Relaxed structures: Ag6SiMoO8

In Ag6SiMoO8, every Mo atom was replaced by Cr or W. Each began in the structure of Ag6SiMoO8, and the atoms and the lattice relaxed within its symmetry.

Ag6SiMoO8 (R3), relaxed in PBEsol+U (SIESTA) (doubtful: it relaxed to a cell whose proportions differ from the given one's by over 8%):
{"group": "R3", "cell": {"a": 8.79, "c": 10.314}, "sites": [["Ag", "9b", 0.041, 0.2821, 0.7737], ["Ag", "9b", 0.0448, 0.771, 0.2142], ["Mo", "3a", 0, 0, 0.4858], ["O", "3a", 0, 0, 0.1672], ["O", "3a", 0, 0, 0.6576], ["O", "9b", 0.0529, 0.8392, 0.4262], ["O", "9b", 0.1956, 0.4628, 0.6202], ["Si", "3a", 0, 0, 0.0044]]}

Ag6SiCrO8 (R3), relaxed in PBEsol+U (SIESTA) (doubtful: it relaxed to a cell whose proportions differ from the given one's by over 8%):
{"group": "R3", "cell": {"a": 8.512, "c": 10.517}, "sites": [["Ag", "9b", 0.0902, 0.6928, 0.439], ["Ag", "9b", 0.0921, 0.3964, 0.901], ["Cr", "3a", 0, 0, 0.5124], ["O", "3a", 0, 0, 0.3544], ["O", "3a", 0, 0, 0.839], ["O", "9b", 0.0822, 0.212, 0.0504], ["O", "9b", 0.1735, 0.7076, 0.2356], ["Si", "3a", 0, 0, 0.998]]}

Ag6SiWO8 (R3), relaxed in PBEsol+U (SIESTA):
{"group": "R3", "cell": {"a": 8.888, "c": 10.202}, "sites": [["Ag", "9b", 0.0443, 0.285, 0.775], ["Ag", "9b", 0.0492, 0.7754, 0.2097], ["O", "3a", 0, 0, 0.1701], ["O", "3a", 0, 0, 0.6599], ["O", "9b", 0.0556, 0.8415, 0.4267], ["O", "9b", 0.194, 0.4658, 0.6211], ["Si", "3a", 0, 0, 0.0052], ["W", "3a", 0, 0, 0.4854]]}

Ag6SiCrO8 (R3), held on the lattice of Ag6SiMoO8, relaxed in PBE (VASP) (doubtful):
{"group": "R3", "cell": {"a": 9.316, "c": 10.099}, "sites": [["Ag", "9b", 0.0318, 0.4308, 0.4321], ["Ag", "9b", 0.0676, 0.8022, 0.2236], ["Cr", "3a", 0, 0, 0.4966], ["O", "3a", 0, 0, 0.1556], ["O", "3a", 0, 0, 0.6589], ["O", "9b", 0.0074, 0.8322, 0.4421], ["O", "9b", 0.1788, 0.4832, 0.6079], ["Si", "3a", 0, 0, 0.9898]]}

Ag6SiCrO8 (R3), held on the lattice of Ag6SiMoO8, relaxed in PBEsol+U (SIESTA) (doubtful):
{"group": "R3", "cell": {"a": 8.783, "c": 10.331}, "sites": [["Ag", "9b", 0.0389, 0.2804, 0.7684], ["Ag", "9b", 0.0426, 0.7709, 0.2217], ["Cr", "3a", 0, 0, 0.4889], ["O", "3a", 0, 0, 0.1625], ["O", "3a", 0, 0, 0.6486], ["O", "9b", 0.0413, 0.8444, 0.4336], ["O", "9b", 0.1962, 0.4621, 0.6155], ["Si", "3a", 0, 0, 0.0003]]}
